Relaxed structures: C

Biaxial strain was applied to pure C in the (0001) plane. Positive strain is tensile. The atoms and the rest of the lattice relaxed, so that the only stress is the imposed one.

C (R-3m), -1.5% biaxial strain in the (0001) plane, relaxed in rev-vdW-DF2 (Quantum ESPRESSO):
{"group": "R-3m", "cell": {"a": 2.428, "c": 20.164}, "sites": [["C", "6c", 0, 0, 0.0814], ["C", "6c", 0, 0, 0.2519]]}

C (R-3m), -1.5% biaxial strain in the (0001) plane, relaxed in LDA (VASP):
{"group": "R-3m", "cell": {"a": 2.412, "c": 20.396}, "sites": [["C", "6c", 0, 0, 0.0811], ["C", "6c", 0, 0, 0.2522]]}

C (R-3m), -1.5% biaxial strain in the (0001) plane, relaxed in optB88-vdW (CP2K):
{"group": "R-3m", "cell": {"a": 2.433, "c": 20.512}, "sites": [["C", "6c", 0, 0, 0.0817], ["C", "6c", 0, 0, 0.2516]]}

C (R-3m), -3% biaxial strain in the (0001) plane, relaxed in rev-vdW-DF2 (Quantum ESPRESSO):
{"group": "R-3m", "cell": {"a": 2.391, "c": 20.077}, "sites": [["C", "6c", 0, 0, 0.0815], ["C", "6c", 0, 0, 0.2518]]}

C (R-3m), -3% biaxial strain in the (0001) plane, relaxed in LDA (VASP):
{"group": "R-3m", "cell": {"a": 2.376, "c": 20.314}, "sites": [["C", "6c", 0, 0, 0.0812], ["C", "6c", 0, 0, 0.2521]]}

C (R-3m), -3% biaxial strain in the (0001) plane, relaxed in optB88-vdW (CP2K):
{"group": "R-3m", "cell": {"a": 2.396, "c": 20.442}, "sites": [["C", "6c", 0, 0, 0.0817], ["C", "6c", 0, 0, 0.2516]]}

C (R-3m), -4.5% biaxial strain in the (0001) plane, relaxed in rev-vdW-DF2 (Quantum ESPRESSO):
{"group": "R-3m", "cell": {"a": 2.354, "c": 19.988}, "sites": [["C", "6c", 0, 0, 0.0816], ["C", "6c", 0, 0, 0.2517]]}

C (R-3m), -4.5% biaxial strain in the (0001) plane, relaxed in LDA (VASP):
{"group": "R-3m", "cell": {"a": 2.339, "c": 20.233}, "sites": [["C", "6c", 0, 0, 0.0812], ["C", "6c", 0, 0, 0.2521]]}

C (R-3m), -4.5% biaxial strain in the (0001) plane, relaxed in r2SCAN+rVV10 (VASP):
{"group": "R-3m", "cell": {"a": 2.347, "c": 20.137}, "sites": [["C", "6c", 0, 0, 0.0817], ["C", "6c", 0, 0, 0.2517]]}

C (R-3m), -4.5% biaxial strain in the (0001) plane, relaxed in optB88-vdW (CP2K):
{"group": "R-3m", "cell": {"a": 2.359, "c": 20.366}, "sites": [["C", "6c", 0, 0, 0.0818], ["C", "6c", 0, 0, 0.2515]]}

C (R-3m), -4.5% biaxial strain in the (0001) plane, other dimensions held, relaxed in rev-vdW-DF2 (Quantum ESPRESSO):
{"group": "R-3m", "cell": {"a": 2.354, "c": 20.244}, "sites": [["C", "6c", 0, 0, 0.0816], ["C", "6c", 0, 0, 0.2517]]}

C (R-3m), -4.5% biaxial strain in the (0001) plane, other dimensions held, relaxed in LDA (VASP):
{"group": "R-3m", "cell": {"a": 2.339, "c": 20.496}, "sites": [["C", "6c", 0, 0, 0.0812], ["C", "6c", 0, 0, 0.2521]]}

C (R-3m), -4.5% biaxial strain in the (0001) plane, other dimensions held, relaxed in optB88-vdW (CP2K):
{"group": "R-3m", "cell": {"a": 2.359, "c": 20.578}, "sites": [["C", "6c", 0, 0, 0.0818], ["C", "6c", 0, 0, 0.2515]]}
